Relaxed structures: Ba2ZrO4

In Ba2ZrO4, one Ba atom in 10 was replaced by Ti or Ce. All runs used one cell of 35 atoms, in which the atoms and the lattice relaxed.

Ti substituting for Ba in Ba2ZrO4 (I4/mmm), 1 in 10, spin-polarized, relaxed in PBEsol:
{"group": "I4", "cell": {"a": 9.259, "c": 13.143}, "sites": [["Ba", "2a", 0, 0, 0.2473], ["Ba", "8c", 0.0919, 0.7089, 0.7512], ["Ba", "8c", 0.1252, 0.7005, 0.4527], ["O", "2a", 0, 0, 0.4379], ["O", "2a", 0, 0, 0.7657], ["O", "4b", 0, 0.5, 0.0634], ["O", "8c", 0.0697, 0.7875, 0.9473], ["O", "8c", 0.0917, 0.6695, 0.2583], ["O", "8c", 0.0934, 0.208, 0.5911], ["O", "8c", 0.1107, 0.2097, 0.1256], ["Ti", "2a", 0, 0, 0.9182], ["Zr", "2a", 0, 0, 0.5931], ["Zr", "8c", 0.0923, 0.7033, 0.1015]]}

Ce substituting for Ba in Ba2ZrO4 (I4/mmm), 1 in 10, spin-polarized, relaxed in PBEsol:
{"group": "I4", "cell": {"a": 9.352, "c": 13.122}, "sites": [["Ba", "2a", 0, 0, 0.2448], ["Ba", "8c", 0.0949, 0.7027, 0.7463], ["Ba", "8c", 0.1151, 0.6999, 0.4549], ["Ce", "2a", 0, 0, 0.9471], ["O", "2a", 0, 0, 0.4398], ["O", "2a", 0, 0, 0.7674], ["O", "4b", 0, 0.5, 0.078], ["O", "8c", 0.0885, 0.7488, 0.9413], ["O", "8c", 0.0932, 0.68, 0.2597], ["O", "8c", 0.0982, 0.2023, 0.5964], ["O", "8c", 0.1016, 0.199, 0.1119], ["Zr", "2a", 0, 0, 0.5953], ["Zr", "8c", 0.0969, 0.7009, 0.1018]]}
